Relaxed structures: Ge2STe

One point defect at a time was put into Ge2STe: Te-on-S antisite (site 1 of 2); Te vacancy (site 1 of 2); Te vacancy (site 2 of 2). The perfect cell has 32 atoms. Its lattice was held, and the atoms relaxed.

Ge2STe (Cm), relaxed in PBEsol (GPAW):
{"group": "Cm", "cell": {"a": 7.113, "b": 3.978, "c": 13.087, "beta": 101.45}, "sites": [["Ge", "2a", 0.2328, 0, 0.7231], ["Ge", "2a", 0.2554, 0.5, 0.2756], ["Ge", "2a", 0.4894, 0, 0.4992], ["Ge", "2a", 0.4984, 0.5, 0.9996], ["S", "2a", 0.1687, 0, 0.3821], ["S", "2a", 0.4092, 0.5, 0.6074], ["Te", "2a", 0.1458, 0.5, 0.8583], ["Te", "2a", 0.4051, 0, 0.1338]]}

A neutral Te-on-S antisite (site 1 of 2) in Ge2STe (Cm), 32-atom cell, relaxed in PBEsol (GPAW):
32
Lattice="0 -7.9562 0 -7.1125 3.9781 -0.1006 -4.3332 0 -12.8892" pbc="T T T"
Ge -11.436 -3.978 -12.985
Ge -11.437 0 -12.969
Ge -7.893 -1.941 -12.899
Ge -7.893 1.941 -12.899
Te -5.769 -5.966 -11.074
Te -9.308 -3.978 -11.148
Te -5.769 -1.99 -11.074
Te -9.316 0 -11.139
Ge -6.769 -3.978 -9.377
Ge -6.764 0 -9.387
Ge -3.225 -5.976 -9.349
Ge -3.225 -1.981 -9.349
S -4.69 0 -7.955
S -4.715 -3.978 -7.884
S -8.394 -1.98 -7.928
S -8.394 1.98 -7.928
Ge -2.264 0 -6.58
Ge -5.579 -5.966 -6.549
Ge -5.579 -1.99 -6.549
Ge -9.236 0 -6.549
S -3.698 -5.969 -4.959
Te -7.161 -3.978 -5.01
S -3.698 -1.987 -4.959
S -7.234 0 -5.004
Ge -4.569 -3.978 -3.57
Ge -4.608 0 -3.602
Ge -8.191 -1.829 -3.547
Ge -8.191 1.829 -3.547
Te -6.048 -1.981 -1.772
Te -2.502 0 -1.753
Te -6.048 1.981 -1.772
Te -2.528 -3.978 -1.618

A neutral Te vacancy (site 2 of 2) in Ge2STe (Cm), 32-atom cell, relaxed in PBEsol (GPAW):
31
Lattice="0 -7.9562 0 -7.1125 3.9781 -0.1006 -4.3332 0 -12.8892" pbc="T T T"
Ge -7.995 -5.869 -12.876
Ge -7.995 -2.088 -12.876
Te -5.711 -6.059 -11.206
Te -5.711 -1.898 -11.206
Te -9.395 0 -11.198
Ge -8.883 -3.978 -10.895
Ge -6.593 -3.978 -9.743
Ge -10.187 -2.162 -9.625
Ge -10.187 2.162 -9.625
Ge -6.808 0 -9.422
S -4.942 -3.978 -8.002
S -8.458 -2.027 -7.955
S -8.458 2.027 -7.955
S -4.8 0 -7.939
Ge -5.753 -5.945 -6.565
Ge -5.753 -2.012 -6.565
Ge -2.337 -3.978 -6.466
Ge -2.184 0 -6.494
S -3.785 -5.817 -5.088
S -7.302 -3.978 -5.052
S -3.785 -2.139 -5.088
S -7.513 0 -5.066
Ge -4.709 -3.978 -3.726
Ge -1.197 -5.988 -3.55
Ge -1.197 -1.969 -3.55
Ge -4.917 0 -3.344
Te -2.594 -3.978 -1.81
Te -6.187 -2.051 -1.84
Te -6.187 2.051 -1.84
Te -2.663 0 -1.72
Ge -0.061 -3.978 -0.161
